Computed properties of CaCdCu4O6 (P21/m)

This crystal was derived from CaCu2O3 (Pmmn) by making a 2 + 2 superlattice of Ca and Pb (100) planes, then replacing Pb by Cd.

We optimised the atoms and lattice with plane-wave r2SCAN in our DFT code, keeping the symmetry. We then ran the hybrid r2SCAN0 (VASP) on the result. For comparison we relaxed it with PBEsol (our DFT code).

Computing times, on virtual CPUs of a shared AMD EPYC server
Method | k-points | One run
r2SCAN (our DFT code) | 6×3×2 | 2.5 min on 1 CPU
PBEsol (our DFT code) | 6×3×2 | 75 s on 1 CPU
r2SCAN+rVV10 (our DFT code) | 6×3×2 | 35 s on 2 CPUs
r2SCAN0 (VASP) | 3×2×1 | not given
PBEsol+DMFT (w2dynamics) | 10×4×4 | not given
One run is the wall time to compute the 24-atom cell from scratch, at fixed geometry with those k-points, plus any analysis of its bands, orbitals and charges, which differs between methods. DMFT's k-points and times are for primitive cells, which can have fewer atoms, and one run covers its bands and all the iterations of its loop.

r2SCAN0 is a global hybrid on r2SCAN. r2SCAN0 typically makes a semiconductor's gap 0.7 eV too wide. A review of the runs doubts the shear modulus and bulk modulus from r2SCAN (our DFT code), PBEsol (our DFT code) and r2SCAN+rVV10 (our DFT code), as the k-mesh, or the interpolation on it, may be too coarse. A review of the runs doubts the band gap from r2SCAN0 (VASP), as the k-points may have missed a band edge, or a crossing of bands.

data_CaCdCu4O6
_symmetry_space_group_name_H-M 'P21/m'
_symmetry_Int_Tables_number 11
_cell_length_a 3.595
_cell_length_b 9.87
_cell_length_c 8.116
_cell_angle_alpha 90
_cell_angle_beta 90.01
_cell_angle_gamma 90
loop_
_atom_site_label
_atom_site_fract_x
_atom_site_fract_y
_atom_site_fract_z
O1 0.0993 0.75 0.1193
O2 0.1191 0.75 0.6303
O3 0.5991 0.0823 0.1249
O4 0.607 0.0859 0.6251
Cd1 0.1446 0.25 0.1273
Ca1 0.1236 0.25 0.6236
Cu1 0.3628 0.587 0.1226
Cu2 0.6263 0.0849 0.3727

Band gap (eV): r2SCAN gives 0.00, r2SCAN0 gives 0.33, PBEsol gives 0.00
Formation energy (eV/atom): r2SCAN gives −1.199, PBEsol gives −1.066
Volume per atom (Å³): r2SCAN gives 12.00, PBEsol gives 11.91
Bulk modulus (GPa): r2SCAN gives 82, PBEsol gives 79
Shear modulus (GPa): r2SCAN gives 34, PBEsol gives 32
Debye temperature from elasticity (K): r2SCAN gives 354, PBEsol gives 339

It has no band gap in r2SCAN. The hybrid r2SCAN0 in our DFT code has no result, as it relaxes the parent to another structure. The hybrid HSE06 in our DFT code has no result, as its relaxation didn't settle in 14 steps. Dynamical mean-field theory (PBEsol+DMFT in w2dynamics; U = 9.4 eV and J = 0.98 eV on Cu d; a static U of 8 eV on O p) describes the paramagnet at 600 K. Such results depend on U and J, and a gap is typically 0.6 eV off. The paramagnet is an insulator, whose states are 52% Cu d just below the gap and 78% just above. It has a gap of about 2.1 eV and unscreened d moments of up to 0.8 μB.

At 0 K, PBEsol finds no imaginary vibration at the zone centre.